Relaxed structures: TaSi2

In TaSi2, one Si atom in 18 was replaced by Ti, V or Ir. All runs used one cell of 27 atoms, in which the atoms and the lattice relaxed.

TaSi2 (P3112), relaxed in HISS:
{"group": "P3_112", "cell": {"a": 4.762, "c": 6.517}, "sites": [["Si", "3b", 0.1581, 0.3161, "1/6"], ["Si", "3b", 0.3164, 0.1582, 0.5], ["Ta", "3b", 0.0002, 0.5001, 0.5]]}

Ti substituting for Si in TaSi2 (P3112), 1 in 18, relaxed in r2SCAN:
27
Lattice="2.3923 -4.1423 -6.6303 -4.7849 0 -6.6304 2.3923 4.1423 -6.6303" pbc="T T T"
Ta -1.161 -2.058 -15.572
Si 1.135 -0.654 -15.498
Si -1.111 0.64 -15.457
Si -0.036 -1.346 -13.285
Ta 2.355 -0.029 -13.294
Si 0.013 1.305 -13.252
Ta 1.204 -2.063 -11.066
Si -1.171 -0.712 -11.064
Si 3.659 -0.609 -11.106
Ta -1.2 2.057 -11.053
Si -1.243 -3.475 -11.039
Si 1.14 0.651 -11.044
Si 1.243 -3.475 -8.852
Ta -1.205 -2.063 -8.825
Si 1.171 -0.712 -8.827
Si -3.659 -0.609 -8.785
Si -1.141 0.651 -8.847
Ta 1.2 2.057 -8.838
Ti 2.392 -2.728 -6.63
Si 0.036 -1.346 -6.606
Ta -2.355 -0.029 -6.597
Ta 2.392 0.065 -6.63
Si -0.013 1.305 -6.639
Si 2.392 2.821 -6.63
Si -1.135 -0.654 -4.393
Si 1.111 0.64 -4.434
Ta 1.161 -2.058 -4.319

Ti substituting for Si in TaSi2 (P3112), 1 in 18, relaxed in PBEsol:
27
Lattice="2.3847 -4.1256 -6.6256 -4.7635 0 -6.6234 2.3847 4.1256 -6.6256" pbc="T T T"
Ta -1.154 -2.051 -15.554
Si 1.142 -0.659 -15.486
Si -1.11 0.643 -15.443
Si -0.031 -1.348 -13.273
Ta 2.352 -0.026 -13.284
Si 0.016 1.308 -13.242
Ta 1.202 -2.055 -11.056
Si -1.167 -0.708 -11.053
Si 3.638 -0.615 -11.095
Si -1.233 -3.457 -11.033
Si 1.145 0.654 -11.036
Ta -1.192 2.049 -11.046
Si 1.239 -3.457 -8.842
Ta -1.196 -2.055 -8.819
Si 1.173 -0.708 -8.822
Si -3.632 -0.615 -8.78
Si -1.139 0.654 -8.838
Ta 1.198 2.049 -8.829
Ti 2.385 -2.714 -6.626
Si 0.037 -1.348 -6.602
Ta -2.346 -0.026 -6.591
Ta 2.385 0.06 -6.626
Si -0.011 1.308 -6.633
Si 2.385 2.81 -6.626
Si -1.136 -0.659 -4.389
Si 1.116 0.643 -4.432
Ta 1.16 -2.051 -4.32

Ti substituting for Si in TaSi2 (P3112), 1 in 18, relaxed in r2SCAN+SOC:
27
Lattice="2.3915 -4.1407 -6.6304 -4.7822 0 -6.6301 2.3915 4.1407 -6.6304" pbc="T T T"
Ta -1.16 -2.057 -15.572
Si 1.135 -0.654 -15.498
Si -1.11 0.641 -15.457
Si -0.036 -1.345 -13.285
Ta 2.353 -0.03 -13.294
Si 0.014 1.305 -13.251
Ta 1.204 -2.063 -11.066
Si -1.171 -0.712 -11.064
Si 3.659 -0.609 -11.107
Ta -1.199 2.056 -11.053
Si -1.242 -3.474 -11.039
Si 1.14 0.651 -11.044
Si 1.243 -3.474 -8.852
Ta -1.204 -2.063 -8.825
Si 1.172 -0.712 -8.827
Si -3.658 -0.609 -8.784
Si -1.14 0.651 -8.847
Ta 1.2 2.056 -8.838
Ti 2.391 -2.725 -6.63
Si 0.037 -1.345 -6.606
Ta -2.353 -0.03 -6.597
Ta 2.391 0.066 -6.63
Si -0.013 1.305 -6.64
Si 2.391 2.821 -6.63
Si -1.134 -0.654 -4.393
Si 1.11 0.641 -4.434
Ta 1.161 -2.057 -4.319

Ti substituting for Si in TaSi2 (P3112), 1 in 18, relaxed in HSE06:
27
Lattice="2.3927 -4.1423 -6.6178 -4.7851 0 -6.6176 2.3927 4.1423 -6.6178" pbc="T T T"
Ta -1.161 -2.062 -15.54
Si 1.134 -0.654 -15.469
Si -1.11 0.64 -15.427
Si -0.037 -1.348 -13.257
Ta 2.358 -0.028 -13.27
Si 0.014 1.305 -13.227
Si 3.656 -0.616 -11.084
Si -1.247 -3.477 -11.021
Ta 1.205 -2.064 -11.044
Si -1.17 -0.709 -11.042
Si 1.144 0.653 -11.024
Ta -1.199 2.058 -11.033
Si 1.247 -3.477 -8.832
Ta -1.205 -2.064 -8.809
Si 1.17 -0.709 -8.811
Si -3.655 -0.616 -8.769
Si -1.143 0.653 -8.829
Ta 1.2 2.058 -8.82
Ti 2.393 -2.718 -6.618
Si 0.037 -1.348 -6.596
Ta -2.357 -0.028 -6.583
Ta 2.393 0.069 -6.618
Si -0.014 1.305 -6.626
Si 2.393 2.823 -6.618
Si -1.134 -0.654 -4.384
Si 1.11 0.64 -4.426
Ta 1.162 -2.062 -4.313

Ti substituting for Si in TaSi2 (P3112), 1 in 18, relaxed in HISS:
27
Lattice="2.3837 -4.1281 -6.5893 -4.7674 0 -6.5893 2.3837 4.1281 -6.5893" pbc="T T T"
Ta -1.155 -2.057 -15.472
Si 1.129 -0.649 -15.404
Si -1.102 0.636 -15.362
Si -0.036 -1.338 -13.202
Ta 2.347 -0.028 -13.212
Si 0.015 1.299 -13.17
Si -1.244 -3.469 -10.973
Ta 1.199 -2.058 -10.996
Si -1.165 -0.707 -10.996
Si 3.643 -0.614 -11.037
Si 1.137 0.647 -10.976
Ta -1.197 2.048 -10.985
Si 1.244 -3.469 -8.795
Ta -1.199 -2.058 -8.771
Si 1.165 -0.707 -8.772
Si -1.137 0.647 -8.792
Ta 1.197 2.048 -8.783
Si -3.642 -0.614 -8.731
Ti 2.384 -2.7 -6.589
Si 0.036 -1.338 -6.566
Ta -2.347 -0.028 -6.556
Ta 2.384 0.076 -6.589
Si -0.015 1.299 -6.598
Si 2.384 2.818 -6.589
Si -1.129 -0.649 -4.364
Si 1.102 0.636 -4.406
Ta 1.155 -2.057 -4.296

V substituting for Si in TaSi2 (P3112), 1 in 18, relaxed in r2SCAN:
27
Lattice="2.3858 -4.1259 -6.6235 -4.7738 0 -6.6243 2.3858 4.1259 -6.6235" pbc="T T T"
Ta -1.171 -2.065 -15.517
Si 1.131 -0.657 -15.47
Si -1.117 0.635 -15.443
Si -0.045 -1.353 -13.25
Ta 2.378 -0.005 -13.272
Si 0.005 1.3 -13.24
Si -1.265 -3.452 -11.053
Ta 1.203 -2.065 -11.055
Si 3.654 -0.636 -11.081
Si -1.16 -0.71 -11.046
Si 1.144 0.653 -11.038
Ta -1.197 2.053 -11.048
Si 1.262 -3.452 -8.818
Ta -1.205 -2.065 -8.816
Si 1.158 -0.71 -8.825
Si -3.657 -0.636 -8.79
Si -1.146 0.653 -8.833
Ta 1.195 2.053 -8.824
V 2.386 -2.662 -6.624
Si 0.042 -1.353 -6.621
Ta -2.381 -0.005 -6.599
Ta 2.386 0.023 -6.624
Si -0.007 1.3 -6.632
Si 2.386 2.863 -6.624
Ta 1.169 -2.065 -4.354
Si -1.134 -0.657 -4.401
Si 1.115 0.635 -4.428

V substituting for Si in TaSi2 (P3112), 1 in 18, relaxed in PBEsol:
27
Lattice="2.3791 -4.1117 -6.6195 -4.7504 0 -6.6166 2.3791 4.1117 -6.6195" pbc="T T T"
Ta -1.163 -2.058 -15.5
Si 1.141 -0.659 -15.458
Si -1.113 0.637 -15.43
Ta 2.378 -0.003 -13.263
Si -0.037 -1.354 -13.239
Si 0.011 1.305 -13.23
Si 3.635 -0.641 -11.07
Si -1.251 -3.438 -11.047
Ta 1.204 -2.057 -11.044
Si -1.153 -0.704 -11.034
Si 1.15 0.655 -11.031
Ta -1.187 2.046 -11.039
Si 1.259 -3.438 -8.808
Ta -1.196 -2.057 -8.812
Si 1.16 -0.704 -8.821
Si -3.628 -0.641 -8.785
Si -1.143 0.655 -8.824
Ta 1.194 2.046 -8.817
V 2.379 -2.661 -6.619
Si 0.045 -1.354 -6.617
Ta -2.37 -0.003 -6.593
Ta 2.379 0.021 -6.619
Si -0.003 1.305 -6.625
Si 2.379 2.848 -6.619
Ta 1.17 -2.058 -4.356
Si -1.133 -0.659 -4.397
Si 1.121 0.637 -4.425

V substituting for Si in TaSi2 (P3112), 1 in 18, relaxed in r2SCAN+SOC:
27
Lattice="2.3852 -4.1243 -6.6235 -4.7711 0 -6.6237 2.3852 4.1243 -6.6235" pbc="T T T"
Ta -1.169 -2.064 -15.518
Si 1.132 -0.657 -15.47
Si -1.115 0.635 -15.443
Si -0.044 -1.353 -13.25
Ta 2.377 -0.006 -13.272
Si 0.006 1.299 -13.239
Si -1.263 -3.451 -11.054
Ta 1.203 -2.064 -11.054
Si 3.654 -0.635 -11.082
Si -1.159 -0.71 -11.046
Si 1.144 0.652 -11.038
Ta -1.196 2.052 -11.047
Si 1.262 -3.451 -8.817
Ta -1.204 -2.064 -8.816
Si 1.158 -0.71 -8.825
Si -3.654 -0.635 -8.789
Si -1.144 0.652 -8.833
Ta 1.195 2.052 -8.823
V 2.385 -2.659 -6.623
Si 0.044 -1.353 -6.621
Ta -2.377 -0.006 -6.599
Ta 2.385 0.025 -6.623
Si -0.007 1.299 -6.632
Si 2.385 2.865 -6.623
Ta 1.168 -2.064 -4.353
Si -1.133 -0.657 -4.401
Si 1.114 0.635 -4.428

V substituting for Si in TaSi2 (P3112), 1 in 18, relaxed in HSE06:
27
Lattice="2.3863 -4.1244 -6.6115 -4.7763 0 -6.6129 2.3863 4.1244 -6.6115" pbc="T T T"
Ta -1.169 -2.073 -15.484
Si 1.131 -0.658 -15.441
Si -1.118 0.633 -15.416
Si -0.047 -1.353 -13.224
Ta 2.381 0 -13.249
Si 0.002 1.3 -13.216
Si 3.65 -0.644 -11.059
Si -1.267 -3.451 -11.035
Ta 1.201 -2.067 -11.038
Si -1.161 -0.711 -11.025
Si 1.144 0.652 -11.02
Ta -1.199 2.052 -11.028
Si 1.264 -3.451 -8.801
Ta -1.205 -2.067 -8.798
Si 1.157 -0.711 -8.811
Si -3.654 -0.644 -8.777
Si -1.148 0.652 -8.816
Ta 1.195 2.052 -8.808
V 2.386 -2.633 -6.612
Si 0.043 -1.353 -6.612
Ta -2.384 0 -6.587
Ta 2.386 0.021 -6.612
Si -0.005 1.3 -6.62
Si 2.386 2.875 -6.612
Ta 1.165 -2.073 -4.352
Si -1.135 -0.658 -4.395
Si 1.115 0.633 -4.42

V substituting for Si in TaSi2 (P3112), 1 in 18, relaxed in HISS:
27
Lattice="2.3772 -4.1098 -6.5816 -4.7652 0 -6.5854 2.3772 4.1098 -6.5816" pbc="T T T"
Ta -1.165 -2.068 -15.419
Si 1.122 -0.655 -15.375
Si -1.117 0.63 -15.349
Si -0.048 -1.345 -13.168
Ta 2.36 -0.001 -13.189
Si -0.005 1.293 -13.158
Si -1.265 -3.44 -10.987
Ta 1.194 -2.061 -10.991
Si -1.163 -0.713 -10.981
Si 3.636 -0.639 -11.009
Si 1.13 0.644 -10.969
Ta -1.204 2.04 -10.98
Si 1.254 -3.44 -8.761
Ta -1.205 -2.061 -8.758
Si 1.152 -0.713 -8.768
Si -1.14 0.644 -8.78
Ta 1.194 2.04 -8.769
Si -3.647 -0.639 -8.74
V 2.377 -2.604 -6.582
Si 0.037 -1.345 -6.581
Ta -2.371 -0.001 -6.56
Ta 2.377 0.024 -6.582
Si -0.006 1.293 -6.59
Si 2.377 2.88 -6.582
Si -1.132 -0.655 -4.374
Si 1.106 0.63 -4.4
Ta 1.155 -2.068 -4.33

Ir substituting for Si in TaSi2 (P3112), 1 in 18, relaxed in r2SCAN:
27
Lattice="2.3922 -4.1503 -6.6163 -4.7702 0 -6.611 2.3922 4.1503 -6.6163" pbc="T T T"
Ta -1.164 -2.066 -15.506
Si 1.139 -0.645 -15.434
Si -1.121 0.642 -15.42
Si -0.096 -1.389 -13.19
Ta 2.368 -0.044 -13.218
Si 0.013 1.307 -13.23
Si -1.248 -3.475 -11.064
Ta 1.222 -2.069 -11.02
Si -1.151 -0.663 -11.011
Si 3.657 -0.644 -11.047
Si 1.157 0.662 -11.02
Ta -1.185 2.079 -11.031
Si 1.262 -3.475 -8.78
Ta -1.208 -2.069 -8.824
Si 1.165 -0.663 -8.833
Si -3.643 -0.644 -8.797
Si -1.142 0.662 -8.823
Ta 1.2 2.079 -8.813
Si 0.111 -1.389 -6.653
Ir 2.392 -2.813 -6.616
Ta -2.353 -0.044 -6.625
Ta 2.392 0.046 -6.616
Si 0.002 1.307 -6.614
Si 2.392 2.923 -6.616
Si -1.124 -0.645 -4.409
Si 1.136 0.642 -4.424
Ta 1.178 -2.066 -4.338

Ir substituting for Si in TaSi2 (P3112), 1 in 18, relaxed in PBEsol:
27
Lattice="2.3841 -4.1351 -6.6115 -4.7512 0 -6.6052 2.3841 4.1351 -6.6115" pbc="T T T"
Ta -1.159 -2.058 -15.491
Si 1.145 -0.648 -15.423
Si -1.123 0.646 -15.406
Si -0.088 -1.39 -13.183
Ta 2.365 -0.04 -13.208
Si 0.014 1.312 -13.219
Si -1.235 -3.459 -11.053
Ta 1.219 -2.062 -11.01
Si -1.149 -0.662 -11.002
Si 3.638 -0.647 -11.036
Si 1.159 0.663 -11.013
Ta -1.179 2.072 -11.02
Si 1.252 -3.459 -8.775
Ta -1.202 -2.062 -8.818
Si 1.166 -0.662 -8.826
Si -3.621 -0.647 -8.792
Si -1.142 0.663 -8.815
Ta 1.196 2.072 -8.808
Ir 2.384 -2.798 -6.611
Si 0.105 -1.39 -6.645
Ta -2.348 -0.04 -6.62
Ta 2.384 0.04 -6.611
Si 0.003 1.312 -6.609
Si 2.384 2.9 -6.611
Si -1.128 -0.648 -4.406
Si 1.14 0.646 -4.422
Ta 1.176 -2.058 -4.338

Ir substituting for Si in TaSi2 (P3112), 1 in 18, relaxed in r2SCAN+SOC:
27
Lattice="2.3913 -4.1483 -6.6168 -4.7676 0 -6.6112 2.3913 4.1483 -6.6168" pbc="T T T"
Ta -1.162 -2.065 -15.507
Si 1.138 -0.645 -15.435
Si -1.12 0.641 -15.421
Si -0.096 -1.388 -13.191
Ta 2.368 -0.043 -13.22
Si 0.012 1.306 -13.231
Si -1.248 -3.473 -11.064
Ta 1.222 -2.068 -11.021
Si -1.149 -0.662 -11.01
Si 3.656 -0.644 -11.047
Si 1.157 0.661 -11.021
Ta -1.184 2.078 -11.031
Si 1.262 -3.473 -8.781
Ta -1.207 -2.068 -8.824
Si 1.164 -0.662 -8.834
Si -3.641 -0.644 -8.797
Si -1.142 0.661 -8.824
Ta 1.199 2.078 -8.814
Si 0.111 -1.388 -6.654
Ir 2.391 -2.807 -6.617
Ta -2.353 -0.043 -6.625
Ta 2.391 0.045 -6.617
Si 0.003 1.306 -6.614
Si 2.391 2.921 -6.617
Si -1.123 -0.645 -4.41
Si 1.135 0.641 -4.424
Ta 1.177 -2.065 -4.338

Ir substituting for Si in TaSi2 (P3112), 1 in 18, relaxed in HSE06:
27
Lattice="2.3926 -4.1506 -6.6076 -4.7673 0 -6.601 2.3926 4.1506 -6.6076" pbc="T T T"
Ta -1.159 -2.069 -15.485
Si 1.139 -0.644 -15.413
Si -1.119 0.641 -15.398
Si -0.105 -1.396 -13.166
Ta 2.37 -0.05 -13.198
Si 0.015 1.306 -13.212
Si -1.246 -3.47 -11.056
Ta 1.225 -2.067 -11.004
Si -1.15 -0.66 -10.993
Si 3.653 -0.65 -11.03
Si 1.161 0.664 -11.006
Ta -1.182 2.082 -11.016
Si 1.264 -3.47 -8.76
Ta -1.207 -2.067 -8.812
Si -3.635 -0.65 -8.786
Si 1.168 -0.66 -8.823
Si -1.143 0.664 -8.81
Ta 1.2 2.082 -8.8
Si 0.123 -1.396 -6.651
Ir 2.393 -2.809 -6.608
Ta -2.352 -0.05 -6.618
Ta 2.393 0.049 -6.608
Si 0.003 1.306 -6.604
Si 2.393 2.936 -6.608
Si -1.121 -0.644 -4.403
Si 1.136 0.641 -4.418
Ta 1.177 -2.069 -4.331

Ir substituting for Si in TaSi2 (P3112), 1 in 18, relaxed in HISS:
27
Lattice="2.3833 -4.1353 -6.5788 -4.7506 0 -6.5728 2.3833 4.1353 -6.5788" pbc="T T T"
Ta -1.157 -2.062 -15.419
Si 1.128 -0.64 -15.346
Si -1.113 0.635 -15.333
Si 0.013 1.296 -13.155
Si -0.108 -1.387 -13.107
Ta 2.358 -0.053 -13.142
Si -1.244 -3.457 -11.009
Ta 1.22 -2.059 -10.958
Si 3.64 -0.647 -10.983
Si 1.155 0.66 -10.959
Ta -1.177 2.075 -10.97
Si -1.144 -0.655 -10.946
Ta -1.203 -2.059 -8.772
Si 1.16 -0.655 -8.785
Si -1.139 0.66 -8.772
Ta 1.194 2.075 -8.761
Si 1.261 -3.457 -8.721
Si -3.624 -0.647 -8.748
Ir 2.383 -2.801 -6.579
Si 0.124 -1.387 -6.623
Ta -2.342 -0.053 -6.588
Ta 2.383 0.051 -6.579
Si 0.003 1.296 -6.575
Si 2.383 2.928 -6.579
Si -1.112 -0.64 -4.385
Si 1.129 0.635 -4.398
Ta 1.173 -2.062 -4.312
